Trigonal Cu3In2 from first principles

Cu3In2 was derived from Ag3In2 (P-3m1) by replacing Ag by Cu.

Method
Our DFT code relaxed the cell in r2SCAN, with our DFT code's soft PAW datasets, plane waves to 500 eV, Gaussian smearing of 0.1 eV. A copy was also relaxed with PBEsol (our DFT code).

Computing times, on virtual CPUs of a shared Intel Xeon server
Method | k-points | One run
r2SCAN (our DFT code) | 9×9×6 | 57 s on 1 CPU
PBEsol (our DFT code) | 9×9×6 | 32 s on 1 CPU
MS1 (VASP) | 9×9×6 | not given
r2SCAN+SOC (our DFT code) | 9×9×6 | 1.9 min on 1 CPU
HSE06 (our DFT code) | 7×7×5 | 1.7 min on 2 CPUs
HSE12 (our DFT code) | 7×7×5 | 1.9 min on 2 CPUs
One run is the wall time to compute the 5-atom cell from scratch, at fixed geometry with those k-points, plus any analysis of its bands, orbitals and charges, which differs between methods.

The plasma energy is the unscreened one, from the bands' slopes on the Fermi surface, which was sampled on a fine grid of its own, and not on the k-mesh. It is not the plasmon's energy, which is shifted by transitions between bands. Among metals that have been measured, Drude fits to optical data mostly come within 10% of such values for simple and noble metals. They are up to about 40% lower for transition metals and their compounds, and lower still for strongly correlated ones. The mean over directions is a root mean square. The product ρλ of resistivity and mean free path follows from the Fermi surface alone, which was sampled on a fine grid of its own, and not on the k-mesh. It assumes one mean free path λ for all electrons, and gives neither ρ nor λ by itself. The smaller it is, the less resistivity a thin film's or wire's surfaces add. As a guide to real films it is rough: among metals that have been measured, fits to resistivity against thickness match it for some, and are larger for most, at times tenfold. The mean over directions is a harmonic one.

Properties
Property | Method and value
Formation energy (eV/atom) | r2SCAN gives −0.006, PBEsol gives 0.023
Volume per atom (Å³) | r2SCAN gives 16.62, PBEsol gives 16.33
Drude plasma energy (mean over directions), in eV | r2SCAN gives 6.90, PBEsol gives 6.89
Resistivity times mean free path, ρλ (mean over directions), in 10⁻¹⁶ Ω m² | r2SCAN gives 12.0, PBEsol gives 11.6

It has no band gap in r2SCAN. It has none in HSE06 or HSE12 either.

Stability
At 0 K, PBEsol finds no imaginary vibration in a supercell of 90 atoms, though the machine-learned potential MACE-MPA-0 finds a vibration that is very soft or unstable.

Structure
The crystal is trigonal (P-3m1). Its primitive cell in fractional coordinates:
a, b, c = 4.217, 4.217, 5.397 Å; α, β, γ = 90°, 90°, 120°
Cu 0 0 0
Cu 0.3333 0.6667 0.136
Cu 0.6667 0.3333 0.864
In 0.3333 0.6667 0.6566
In 0.6667 0.3333 0.3434